Relaxed structures: Pb2CdS3

Biaxial strain was applied to Pb2CdS3 in the (110) plane. Positive strain is tensile. Indices refer to the conventional cell of the ordered crystal (I4/mmm). The atoms and the rest of the lattice relaxed, so that the only stress is the imposed one.

Pb2CdS3 (I4/mmm), unstable to distortion according to a learned potential, relaxed in PBEsol (VASP):
{"group": "I4/mmm", "cell": {"a": 4.111, "c": 17.029}, "sites": [["Cd", "2a", 0, 0, 0], ["Pb", "4e", 0, 0, 0.3378], ["S", "2b", 0, 0, 0.5], ["S", "4e", 0, 0, 0.1527]]}

Pb2CdS3 (I4/mmm), unstable to distortion according to a learned potential, relaxed in LDA (CP2K):
{"group": "I4/mmm", "cell": {"a": 4.052, "c": 16.857}, "sites": [["Cd", "2a", 0, 0, 0], ["Pb", "4e", 0, 0, 0.337], ["S", "2b", 0, 0, 0.5], ["S", "4e", 0, 0, 0.155]]}

Pb2CdS3 (I4/mmm), +0.5% biaxial strain in the (110) plane, relaxed in HSE06 (our DFT code):
{"group": "Fmmm", "cell": {"a": 5.887, "b": 5.923, "c": 17.364}, "sites": [["Cd", "4a", 0, 0, 0], ["Pb", "8i", 0, 0, 0.3417], ["S", "4b", 0, 0, 0.5], ["S", "8i", 0, 0, 0.149]]}

Pb2CdS3 (I4/mmm), +0.5% biaxial strain in the (110) plane, relaxed in PBEsol (VASP):
{"group": "Fmmm", "cell": {"a": 5.807, "b": 5.843, "c": 17.114}, "sites": [["Cd", "4a", 0, 0, 0], ["Pb", "8i", 0, 0, 0.3383], ["S", "4b", 0, 0, 0.5], ["S", "8i", 0, 0, 0.1522]]}

Pb2CdS3 (I4/mmm), +0.5% biaxial strain in the (110) plane, relaxed in r2SCAN (our DFT code):
{"group": "Fmmm", "cell": {"a": 5.882, "b": 5.919, "c": 17.357}, "sites": [["Cd", "4a", 0, 0, 0], ["Pb", "8i", 0, 0, 0.3405], ["S", "4b", 0, 0, 0.5], ["S", "8i", 0, 0, 0.1497]]}

Pb2CdS3 (I4/mmm), +0.5% biaxial strain in the (110) plane, relaxed in LDA (CP2K):
{"group": "Fmmm", "cell": {"a": 5.723, "b": 5.759, "c": 16.941}, "sites": [["Cd", "4a", 0, 0, 0], ["Pb", "8i", 0, 0, 0.3374], ["S", "4b", 0, 0, 0.5], ["S", "8i", 0, 0, 0.1546]]}

Pb2CdS3 (I4/mmm), +1% biaxial strain in the (110) plane, relaxed in HSE06 (our DFT code):
{"group": "Fmmm", "cell": {"a": 5.88, "b": 5.953, "c": 17.45}, "sites": [["Cd", "4a", 0, 0, 0], ["Pb", "8i", 0, 0, 0.3426], ["S", "4b", 0, 0, 0.5], ["S", "8i", 0, 0, 0.1482]]}

Pb2CdS3 (I4/mmm), +1% biaxial strain in the (110) plane, relaxed in PBEsol (VASP):
{"group": "Fmmm", "cell": {"a": 5.8, "b": 5.873, "c": 17.199}, "sites": [["Cd", "4a", 0, 0, 0], ["Pb", "8i", 0, 0, 0.3389], ["S", "4b", 0, 0, 0.5], ["S", "8i", 0, 0, 0.1516]]}

Pb2CdS3 (I4/mmm), +1% biaxial strain in the (110) plane, relaxed in r2SCAN (our DFT code):
{"group": "Fmmm", "cell": {"a": 5.875, "b": 5.949, "c": 17.443}, "sites": [["Cd", "4a", 0, 0, 0], ["Pb", "8i", 0, 0, 0.3413], ["S", "4b", 0, 0, 0.5], ["S", "8i", 0, 0, 0.149]]}

Pb2CdS3 (I4/mmm), +1% biaxial strain in the (110) plane, relaxed in LDA (CP2K):
{"group": "Fmmm", "cell": {"a": 5.715, "b": 5.788, "c": 17.026}, "sites": [["Cd", "4a", 0, 0, 0], ["Pb", "8i", 0, 0, 0.3379], ["S", "4b", 0, 0, 0.5], ["S", "8i", 0, 0, 0.1541]]}

Pb2CdS3 (I4/mmm), +1.5% biaxial strain in the (110) plane, relaxed in HSE06 (our DFT code):
{"group": "Fmmm", "cell": {"a": 5.875, "b": 5.982, "c": 17.537}, "sites": [["Cd", "4a", 0, 0, 0], ["Pb", "8i", 0, 0, 0.3434], ["S", "4b", 0, 0, 0.5], ["S", "8i", 0, 0, 0.1474]]}

Pb2CdS3 (I4/mmm), +1.5% biaxial strain in the (110) plane, relaxed in PBEsol (VASP):
{"group": "Fmmm", "cell": {"a": 5.793, "b": 5.902, "c": 17.284}, "sites": [["Cd", "4a", 0, 0, 0], ["Pb", "8i", 0, 0, 0.3396], ["S", "4b", 0, 0, 0.5], ["S", "8i", 0, 0, 0.151]]}

Pb2CdS3 (I4/mmm), +1.5% biaxial strain in the (110) plane, relaxed in r2SCAN (our DFT code):
{"group": "Fmmm", "cell": {"a": 5.868, "b": 5.978, "c": 17.53}, "sites": [["Cd", "4a", 0, 0, 0], ["Pb", "8i", 0, 0, 0.3421], ["S", "4b", 0, 0, 0.5], ["S", "8i", 0, 0, 0.1482]]}

Pb2CdS3 (I4/mmm), +1.5% biaxial strain in the (110) plane, relaxed in LDA (CP2K):
{"group": "Fmmm", "cell": {"a": 5.708, "b": 5.816, "c": 17.11}, "sites": [["Cd", "4a", 0, 0, 0], ["Pb", "8i", 0, 0, 0.3384], ["S", "4b", 0, 0, 0.5], ["S", "8i", 0, 0, 0.1536]]}

Pb2CdS3 (I4/mmm), +1.5% biaxial strain in the (110) plane, other dimensions held, relaxed in HSE06 (our DFT code):
{"group": "Fmmm", "cell": {"a": 5.894, "b": 5.982, "c": 17.537}, "sites": [["Cd", "4a", 0, 0, 0], ["Pb", "8i", 0, 0, 0.3436], ["S", "4b", 0, 0, 0.5], ["S", "8i", 0, 0, 0.1472]]}

Pb2CdS3 (I4/mmm), +1.5% biaxial strain in the (110) plane, other dimensions held, relaxed in PBEsol (VASP):
{"group": "Fmmm", "cell": {"a": 5.814, "b": 5.902, "c": 17.284}, "sites": [["Cd", "4a", 0, 0, 0], ["Pb", "8i", 0, 0, 0.3397], ["S", "4b", 0, 0, 0.5], ["S", "8i", 0, 0, 0.1509]]}

Pb2CdS3 (I4/mmm), +1.5% biaxial strain in the (110) plane, other dimensions held, relaxed in r2SCAN (our DFT code):
{"group": "Fmmm", "cell": {"a": 5.89, "b": 5.978, "c": 17.53}, "sites": [["Cd", "4a", 0, 0, 0], ["Pb", "8i", 0, 0, 0.3423], ["S", "4b", 0, 0, 0.5], ["S", "8i", 0, 0, 0.1481]]}

Pb2CdS3 (I4/mmm), +1.5% biaxial strain in the (110) plane, other dimensions held, relaxed in LDA (CP2K):
{"group": "Fmmm", "cell": {"a": 5.731, "b": 5.816, "c": 17.11}, "sites": [["Cd", "4a", 0, 0, 0], ["Pb", "8i", 0, 0, 0.3385], ["S", "4b", 0, 0, 0.5], ["S", "8i", 0, 0, 0.1535]]}
